Relaxed structures: Cd2SeTe

One point defect at a time was put into Cd2SeTe: Te vacancy (site 1 of 3); Se-on-Te antisite (site 1 of 3); O interstitial. The perfect cell has 24 atoms. Its lattice was held, and the atoms relaxed.

Cd2SeTe (P1), relaxed in PBEsol:
24
Lattice="4.4474 -0.0006 7.2612 4.4474 0.0006 -7.2612 -2.2237 11.5321 -0.0002" pbc="T T T"
Se 4.447 2.662 -6.369
Cd 4.447 2.714 -3.725
Cd 2.224 6.256 -3.739
Cd 4.447 10.262 -3.549
Se 4.447 5.163 -2.761
Te 2.223 1.383 -2.708
Te 6.671 1.383 -2.708
Te 2.224 8.844 -2.688
Cd 0 5.128 -0.093
Cd 4.448 5.128 -0.093
Cd 2.224 1.435 0.094
Cd 6.671 1.435 0.094
Cd 2.224 8.803 0.107
Cd 6.671 8.803 0.107
Se 4.447 2.662 0.892
Se 2.224 6.268 0.865
Se 6.671 6.268 0.865
Te 0 10.277 0.929
Te 4.448 10.277 0.929
Cd 4.447 2.713 3.536
Cd 2.224 6.255 3.523
Cd 4.447 10.261 3.712
Se 4.447 5.162 4.5
Te 2.224 8.843 4.574

A neutral Te vacancy (site 1 of 3) in Cd2SeTe (P1), 24-atom cell, relaxed in PBEsol:
23
Lattice="4.4474 -0.0006 7.2612 4.4474 0.0006 -7.2612 -2.2237 11.5321 -0.0002" pbc="T T T"
Cd 2.826 9.104 -6.6
Se 4.301 2.658 -6.389
Cd 4.471 2.69 -3.702
Cd 2.181 6.253 -3.665
Te 6.616 1.069 -2.983
Te 2.19 1.349 -2.739
Se 4.439 5.142 -2.728
Te 2.156 8.886 -2.675
Cd 6.617 1.282 -0.166
Cd 2.187 2.055 -0.081
Cd 4.518 5.174 -0.05
Cd -0.081 5.181 -0.027
Cd 2.62 8.571 0.017
Se 4.523 2.66 0.88
Se 6.673 6.407 0.926
Se 2.225 6.191 0.992
Te 4.559 10.256 1.021
Cd -0.095 9.901 2.897
Cd 4.342 2.662 3.575
Cd 2.23 6.413 3.703
Cd 4.21 10.132 3.807
Se 4.404 5.116 4.552
Te 1.942 8.957 4.799

A neutral Se-on-Te antisite (site 1 of 3) in Cd2SeTe (P1), 24-atom cell, relaxed in PBEsol:
24
Lattice="4.4474 -0.0006 7.2612 4.4474 0.0006 -7.2612 -2.2237 11.5321 -0.0002" pbc="T T T"
Se 4.457 2.623 -6.362
Cd 4.43 2.707 -3.709
Cd 2.22 6.267 -3.729
Cd 4.447 10.243 -3.685
Te 6.672 1.352 -2.757
Te 2.223 1.364 -2.654
Se 4.445 5.162 -2.749
Te 2.229 8.869 -2.694
Cd 0.012 5.107 -0.068
Cd 4.437 5.149 -0.069
Cd 6.666 1.435 0.06
Cd 2.143 8.881 0.12
Cd 6.752 8.871 0.122
Cd 2.227 1.302 0.163
Se 4.437 2.647 0.888
Se 2.209 6.321 0.873
Se 6.687 6.304 0.864
Se -0.001 10.25 0.923
Te 4.448 10.28 0.906
Cd 4.465 2.702 3.54
Cd 2.228 6.264 3.541
Cd 4.447 10.269 3.686
Se 4.45 5.152 4.511
Te 2.218 8.868 4.57

A neutral O interstitial in Cd2SeTe (P1), 24-atom cell, relaxed in PBEsol:
25
Lattice="4.4474 -0.0006 7.2612 4.4474 0.0006 -7.2612 -2.2237 11.5321 -0.0002" pbc="T T T"
Cd 4.619 2.869 -3.871
Cd 2.271 6.316 -3.747
Cd 4.508 10.447 -3.702
Te 2.295 1.67 -2.989
Se 4.541 5.269 -2.82
Te 6.725 1.468 -2.711
Te 2.39 8.909 -2.685
Cd 0.083 10.449 -2.737
O 0.068 11.098 -0.491
Cd 2.269 1.728 -0.213
Cd 4.535 5.002 -0.171
Cd 0.047 5.144 -0.127
Cd 6.747 1.221 0.118
Cd 2.617 8.659 0.087
Cd 6.428 8.669 0.094
Se 4.524 2.57 0.809
Se 0.036 2.657 0.779
Se 2.338 6.14 0.84
Se 6.689 6.162 0.866
Te 0.076 9.681 0.854
Te 4.52 10.244 1.325
Cd 4.404 2.856 3.418
Cd 2.315 6.386 3.482
Se 4.49 5.261 4.476
Te 2.198 8.947 4.583
